Relaxed structures: Ti3Sn

A uniaxial stress strained Ti3Sn along [111]. Positive strain is tensile. The atoms and the rest of the lattice relaxed, so that the only stress is the imposed one.

Ti3Sn (Pm-3m), relaxed in vdW-DF-cx (VASP):
{"group": "Pm-3m", "cell": {"a": 4.116}, "sites": [["Sn", "1a", 0, 0, 0], ["Ti", "3c", 0, 0.5, 0.5]]}

Ti3Sn (Pm-3m), relaxed in HSEsol (our DFT code):
{"group": "Pm-3m", "cell": {"a": 4.108}, "sites": [["Sn", "1a", 0, 0, 0], ["Ti", "3c", 0, 0.5, 0.5]]}

Ti3Sn (Pm-3m), -0.5% uniaxial strain along [111], relaxed in r2SCAN (our DFT code):
{"group": "R-3m", "cell": {"a": 5.881, "c": 7.159}, "sites": [["Sn", "3a", 0, 0, 0], ["Ti", "9e", 0, 0.5, 0]]}

Ti3Sn (Pm-3m), -0.5% uniaxial strain along [111], relaxed in PBEsol (our DFT code):
{"group": "R-3m", "cell": {"a": 5.822, "c": 7.087}, "sites": [["Sn", "3a", 0, 0, 0], ["Ti", "9e", 0, 0.5, 0]]}

Ti3Sn (Pm-3m), -0.5% uniaxial strain along [111], relaxed in vdW-DF-cx (VASP):
{"group": "R-3m", "cell": {"a": 5.827, "c": 7.094}, "sites": [["Sn", "3a", 0, 0, 0], ["Ti", "9e", 0, 0.5, 0]]}

Ti3Sn (Pm-3m), -0.5% uniaxial strain along [111], relaxed in HSE06 (our DFT code):
{"group": "R-3m", "cell": {"a": 5.868, "c": 7.145}, "sites": [["Sn", "3a", 0, 0, 0], ["Ti", "9e", 0, 0.5, 0]]}

Ti3Sn (Pm-3m), -0.5% uniaxial strain along [111], relaxed in HSEsol (our DFT code):
{"group": "R-3m", "cell": {"a": 5.814, "c": 7.079}, "sites": [["Sn", "3a", 0, 0, 0], ["Ti", "9e", 0, 0.5, 0]]}

Ti3Sn (Pm-3m), +0.5% uniaxial strain along [111], relaxed in r2SCAN (our DFT code):
{"group": "R-3m", "cell": {"a": 5.87, "c": 7.231}, "sites": [["Sn", "3a", 0, 0, 0], ["Ti", "9e", 0, 0.5, 0]]}

Ti3Sn (Pm-3m), +0.5% uniaxial strain along [111], relaxed in PBEsol (our DFT code):
{"group": "R-3m", "cell": {"a": 5.81, "c": 7.159}, "sites": [["Sn", "3a", 0, 0, 0], ["Ti", "9e", 0, 0.5, 0]]}

Ti3Sn (Pm-3m), +0.5% uniaxial strain along [111], relaxed in vdW-DF-cx (VASP):
{"group": "R-3m", "cell": {"a": 5.816, "c": 7.165}, "sites": [["Sn", "3a", 0, 0, 0], ["Ti", "9e", 0, 0.5, 0]]}

Ti3Sn (Pm-3m), +0.5% uniaxial strain along [111], relaxed in HSE06 (our DFT code):
{"group": "R-3m", "cell": {"a": 5.858, "c": 7.217}, "sites": [["Sn", "3a", 0, 0, 0], ["Ti", "9e", 0, 0.5, 0]]}

Ti3Sn (Pm-3m), +0.5% uniaxial strain along [111], relaxed in HSEsol (our DFT code):
{"group": "R-3m", "cell": {"a": 5.804, "c": 7.15}, "sites": [["Sn", "3a", 0, 0, 0], ["Ti", "9e", 0, 0.5, 0]]}

Ti3Sn (Pm-3m), +1% uniaxial strain along [111], relaxed in r2SCAN (our DFT code):
{"group": "R-3m", "cell": {"a": 5.865, "c": 7.267}, "sites": [["Sn", "3a", 0, 0, 0], ["Ti", "9e", 0, 0.5, 0]]}

Ti3Sn (Pm-3m), +1% uniaxial strain along [111], relaxed in PBEsol (our DFT code):
{"group": "R-3m", "cell": {"a": 5.804, "c": 7.194}, "sites": [["Sn", "3a", 0, 0, 0], ["Ti", "9e", 0, 0.5, 0]]}

Ti3Sn (Pm-3m), +1% uniaxial strain along [111], relaxed in vdW-DF-cx (VASP):
{"group": "R-3m", "cell": {"a": 5.81, "c": 7.201}, "sites": [["Sn", "3a", 0, 0, 0], ["Ti", "9e", 0, 0.5, 0]]}

Ti3Sn (Pm-3m), +1% uniaxial strain along [111], relaxed in vdW-DF3-opt1 (Quantum ESPRESSO):
{"group": "R-3m", "cell": {"a": 5.809, "c": 7.2}, "sites": [["Sn", "3a", 0, 0, 0], ["Ti", "9e", 0, 0.5, 0]]}

Ti3Sn (Pm-3m), +1% uniaxial strain along [111], relaxed in HSE06 (our DFT code):
{"group": "R-3m", "cell": {"a": 5.853, "c": 7.253}, "sites": [["Sn", "3a", 0, 0, 0], ["Ti", "9e", 0, 0.5, 0]]}

Ti3Sn (Pm-3m), +1% uniaxial strain along [111], relaxed in HSEsol (our DFT code):
{"group": "R-3m", "cell": {"a": 5.799, "c": 7.185}, "sites": [["Sn", "3a", 0, 0, 0], ["Ti", "9e", 0, 0.5, 0]]}

Ti3Sn (Pm-3m), +1% uniaxial strain along [111], other dimensions held, relaxed in r2SCAN (our DFT code):
{"group": "R-3m", "cell": {"a": 5.875, "c": 7.267}, "sites": [["Sn", "3a", 0, 0, 0], ["Ti", "9e", 0, 0.5, 0]]}

Ti3Sn (Pm-3m), +1% uniaxial strain along [111], other dimensions held, relaxed in PBEsol (our DFT code):
{"group": "R-3m", "cell": {"a": 5.816, "c": 7.194}, "sites": [["Sn", "3a", 0, 0, 0], ["Ti", "9e", 0, 0.5, 0]]}

Ti3Sn (Pm-3m), +1% uniaxial strain along [111], other dimensions held, relaxed in vdW-DF-cx (VASP):
{"group": "R-3m", "cell": {"a": 5.821, "c": 7.201}, "sites": [["Sn", "3a", 0, 0, 0], ["Ti", "9e", 0, 0.5, 0]]}

Ti3Sn (Pm-3m), +1% uniaxial strain along [111], other dimensions held, relaxed in HSE06 (our DFT code):
{"group": "R-3m", "cell": {"a": 5.863, "c": 7.253}, "sites": [["Sn", "3a", 0, 0, 0], ["Ti", "9e", 0, 0.5, 0]]}

Ti3Sn (Pm-3m), +1% uniaxial strain along [111], other dimensions held, relaxed in HSEsol (our DFT code):
{"group": "R-3m", "cell": {"a": 5.809, "c": 7.185}, "sites": [["Sn", "3a", 0, 0, 0], ["Ti", "9e", 0, 0.5, 0]]}
